Relaxed structures: SiSe2

The crystal structure of SiSe2 was changed from Ibam to trigonal prismatic (2H), octahedral (1T) or pyrite. The composition was held, and the atoms and the lattice relaxed within each structure's symmetry.

SiSe2 (Ibam), relaxed in rev-vdW-DF2 (VASP):
{"group": "Ibam", "cell": {"a": 5.974, "b": 9.422, "c": 5.897}, "sites": [["Se", "8j", 0.22, 0.1267, 0], ["Si", "4a", 0, 0, 0.25]]}

SiSe2 (Ibam), relaxed in PBEsol+D3 (GPAW):
{"group": "Ibam", "cell": {"a": 5.896, "b": 9.043, "c": 5.813}, "sites": [["Se", "8j", 0.2251, 0.1297, 0], ["Si", "4a", 0, 0, 0.25]]}

SiSe2 (Ibam), relaxed in r2SCAN+D3(BJ) (GPAW):
{"group": "Ibam", "cell": {"a": 5.953, "b": 9.588, "c": 5.845}, "sites": [["Se", "8j", 0.2161, 0.1245, 0], ["Si", "4a", 0, 0, 0.25]]}

SiSe2 (P63/mmc), unstable to distortion according to a learned potential, relaxed in PBEsol+D3 (GPAW):
{"group": "P6_3/mmc", "cell": {"a": 3.45, "c": 11.219}, "sites": [["Se", "4f", "1/3", "2/3", 0.6098], ["Si", "2c", "1/3", "2/3", 0.25]]}

SiSe2 (P-3m1), relaxed in PBEsol+D3 (GPAW):
{"group": "P-3m1", "cell": {"a": 3.455, "c": 5.981}, "sites": [["Se", "2d", "1/3", "2/3", 0.2398], ["Si", "1a", 0, 0, 0]]}

SiSe2 (Pa-3), relaxed in rev-vdW-DF2 (VASP):
{"group": "Pa-3", "cell": {"a": 6.194}, "sites": [["Se", "8c", 0.1487, 0.6487, 0.8513], ["Si", "4a", 0, 0, 0]]}

SiSe2 (Pa-3), relaxed in PBEsol+D3 (GPAW):
{"group": "Pa-3", "cell": {"a": 6.089}, "sites": [["Se", "8c", 0.1481, 0.6481, 0.8519], ["Si", "4a", 0, 0, 0]]}
